Monoclinic Cu2BiO3 from first principles

Cu2BiO3 was built from Ag2BiO3 (Pc) by replacing Ag by Cu.

Structure relaxed by PBEsol in a DFT program. Relaxed separately: the machine-learned potential SevenNet-0, r2SCAN and the hybrid HSE06.

Computing times, on virtual CPUs of a shared AMD EPYC server
Method | k-points | One run
PBEsol | 6×5×3 | 2.9 min on 1 CPU
r2SCAN | 6×5×3 | 88 s on 2 CPUs
HSE06 | 6×5×3 | 96 s on 12 CPUs
SevenNet-0 | n/a | under 1 s on 1 CPU
One run is the wall time to compute the 24-atom cell from scratch, at fixed geometry with those k-points, plus any analysis of its bands, orbitals and charges, which differs between methods.

An atom moved by 1.2 Å as the cell relaxed, so its bonds may not be those that it was built with. The density of states is a broadened average over interpolated bands, and can be 20% or more from the value at the Fermi level itself.

Property | PBEsol | SevenNet-0 | r2SCAN | HSE06
Formation energy (eV/atom) | −0.772 | −0.808 | −0.827 | −0.675
Volume per atom (Å³) | 13.27 | 13.87 | 13.47 | 13.66
Bulk modulus (GPa) | 107 | 110 | 94 | n/a
Density of states within 0.4 eV of E_F (states/eV per atom) | 0.42 | n/a | n/a | n/a
Shear modulus (GPa) | 22 | 21 | 23 | n/a
Debye temperature from elasticity (K) | 236 | 233 | 242 | n/a

It has no band gap in PBEsol, and the states at the Fermi level are mainly Cu d and O p.

At 0 K, r2SCAN finds no imaginary vibration at the zone centre.

data_Cu2BiO3
_symmetry_space_group_name_H-M 'P21/c'
_symmetry_Int_Tables_number 14
_cell_length_a 5.905
_cell_length_b 5.74
_cell_length_c 11.019
_cell_angle_alpha 90
_cell_angle_beta 121.45
_cell_angle_gamma 90
loop_
_atom_site_label
_atom_site_fract_x
_atom_site_fract_y
_atom_site_fract_z
O1 0.6467 0.285 0.0673
O2 0.0136 0.208 0.4206
O3 0.2331 0.1369 0.1791
Cu1 0.0109 0.2128 0.2491
Cu2 0.5 0 0
Cu3 0 0 0
Bi1 0.3602 0.4803 0.1115